Relaxed structures: Pt3Hg

Films of Pt3Hg with (111) faces were cut to different thicknesses. Each has the bulk's composition, and bare surfaces. The in-plane lattice was held at the bulk's, and all atoms relaxed.

Pt3Hg (Pm-3m), relaxed in optB88-vdW (SIESTA):
{"group": "Pm-3m", "cell": {"a": 4.079}, "sites": [["Hg", "1a", 0, 0, 0], ["Pt", "3c", 0, 0.5, 0.5]]}

The (111) surface of Pt3Hg (Pm-3m), 4.6 Å film, relaxed in optB88-vdW (SIESTA):
8
Lattice="5.7691 0 0 -2.8846 4.9962 0 0 0 15.3131" pbc="T T F"
Hg 0 3.331 6.079
Pt 1.503 0.867 6.606
Pt 4.267 0.867 6.606
Pt 2.885 3.261 6.606
Pt 0 1.735 8.707
Pt -1.382 4.129 8.707
Pt 1.382 4.129 8.707
Hg 2.885 1.665 9.234

The (111) surface of Pt3Hg (Pm-3m), 6.9 Å film, relaxed in optB88-vdW (SIESTA):
12
Lattice="5.7691 0 0 -2.8846 4.9962 0 0 0 17.6263" pbc="T T F"
Hg 0 3.331 6.202
Pt 1.418 0.818 6.548
Pt 4.351 0.818 6.548
Pt 2.885 3.359 6.548
Pt 0 1.665 8.813
Hg 2.885 1.665 8.813
Pt -1.442 4.164 8.813
Pt 1.442 4.164 8.813
Pt -1.418 2.512 11.078
Pt 1.418 2.512 11.078
Pt 0 4.968 11.078
Hg 0 0 11.424

The (111) surface of Pt3Hg (Pm-3m), 9.3 Å film, relaxed in r2SCAN (VASP):
16
Lattice="5.7129 0 0 -2.8565 4.9475 0 0 0 19.9394" pbc="T T F"
Hg 0 3.298 6.11
Pt 1.403 0.81 6.598
Pt 4.31 0.81 6.598
Pt 2.856 3.328 6.598
Pt 0 1.692 8.816
Pt -1.391 4.102 8.816
Pt 1.391 4.102 8.816
Hg 2.856 1.649 8.854
Hg 0 0 11.086
Pt -1.391 2.495 11.123
Pt 1.391 2.495 11.123
Pt 0 4.905 11.123
Pt 1.454 0.839 13.342
Pt 4.259 0.839 13.342
Pt 2.856 3.269 13.342
Hg 0 3.298 13.829

The (111) surface of Pt3Hg (Pm-3m), 9.3 Å film, relaxed in PBEsol (VASP):
16
Lattice="5.6674 0 0 -2.8337 4.9081 0 0 0 19.9394" pbc="T T F"
Hg 0 3.272 6.179
Pt 1.395 0.806 6.614
Pt 4.272 0.806 6.614
Pt 2.834 3.297 6.614
Pt 0 1.676 8.821
Pt -1.382 4.07 8.821
Pt 1.382 4.07 8.821
Hg 2.834 1.636 8.864
Hg 0 0 11.076
Pt -1.382 2.474 11.118
Pt 1.382 2.474 11.118
Pt 0 4.868 11.118
Pt 1.438 0.83 13.325
Pt 4.229 0.83 13.325
Pt 2.834 3.247 13.325
Hg 0 3.272 13.76

The (111) surface of Pt3Hg (Pm-3m), 9.3 Å film, relaxed in optB88-vdW (SIESTA):
16
Lattice="5.7691 0 0 -2.8846 4.9962 0 0 0 19.9394" pbc="T T F"
Hg 0 3.331 6.172
Pt 1.416 0.817 6.553
Pt 4.354 0.817 6.553
Pt 2.885 3.362 6.553
Pt 0 1.709 8.796
Pt -1.404 4.141 8.796
Pt 1.404 4.141 8.796
Hg 2.885 1.665 8.851
Hg 0 0 11.088
Pt -1.404 2.52 11.144
Pt 1.404 2.52 11.144
Pt 0 4.952 11.144
Pt 1.469 0.848 13.386
Pt 4.3 0.848 13.386
Pt 2.885 3.3 13.386
Hg 0 3.331 13.767

The (111) surface of Pt3Hg (Pm-3m), 11.6 Å film, relaxed in r2SCAN (VASP):
20
Lattice="5.7129 0 0 -2.8565 4.9475 0 0 0 22.2525" pbc="T T F"
Hg 0 3.298 6.09
Pt 1.404 0.81 6.568
Pt 4.309 0.81 6.568
Pt 2.856 3.327 6.568
Hg 2.856 1.649 8.818
Pt 0 1.685 8.815
Pt -1.397 4.105 8.815
Pt 1.397 4.105 8.815
Hg 0 0 11.126
Pt 2.856 0 11.126
Pt -1.428 2.474 11.126
Pt 1.428 2.474 11.126
Pt 1.459 0.842 13.438
Pt 4.254 0.842 13.438
Hg 0 3.298 13.435
Pt 2.856 3.263 13.438
Pt 0 1.621 15.685
Pt -1.453 4.137 15.685
Pt 1.453 4.137 15.685
Hg 2.856 1.649 16.162

The (111) surface of Pt3Hg (Pm-3m), 11.6 Å film, relaxed in PBEsol (VASP):
20
Lattice="5.6674 0 0 -2.8337 4.9081 0 0 0 22.2525" pbc="T T F"
Hg 0 3.272 6.19
Pt 1.396 0.806 6.602
Pt 4.272 0.806 6.602
Pt 2.834 3.296 6.602
Hg 2.834 1.636 8.841
Pt 0 1.668 8.835
Pt -1.389 4.074 8.835
Pt 1.389 4.074 8.835
Hg 0 0 11.126
Pt 2.834 0 11.126
Pt -1.417 2.454 11.126
Pt 1.417 2.454 11.126
Pt 1.445 0.834 13.417
Pt 4.223 0.834 13.417
Pt 2.834 3.24 13.417
Hg 0 3.272 13.412
Pt 0 1.612 15.651
Pt -1.438 4.102 15.651
Pt 1.438 4.102 15.651
Hg 2.834 1.636 16.062

The (111) surface of Pt3Hg (Pm-3m), 11.6 Å film, relaxed in optB88-vdW (SIESTA):
20
Lattice="5.7691 0 0 -2.8846 4.9962 0 0 0 22.2525" pbc="T T F"
Hg 0 3.331 6.179
Pt 1.415 0.817 6.515
Pt 4.354 0.817 6.515
Pt 2.885 3.362 6.515
Pt 0 1.7 8.794
Hg 2.885 1.665 8.797
Pt -1.413 4.146 8.794
Pt 1.413 4.146 8.794
Hg 0 0 11.126
Pt 2.885 0 11.126
Pt -1.442 2.498 11.126
Pt 1.442 2.498 11.126
Pt 1.472 0.85 13.458
Pt 4.297 0.85 13.458
Hg 0 3.331 13.456
Pt 2.885 3.296 13.458
Pt 0 1.634 15.737
Pt -1.469 4.179 15.737
Pt 1.469 4.179 15.737
Hg 2.885 1.665 16.073
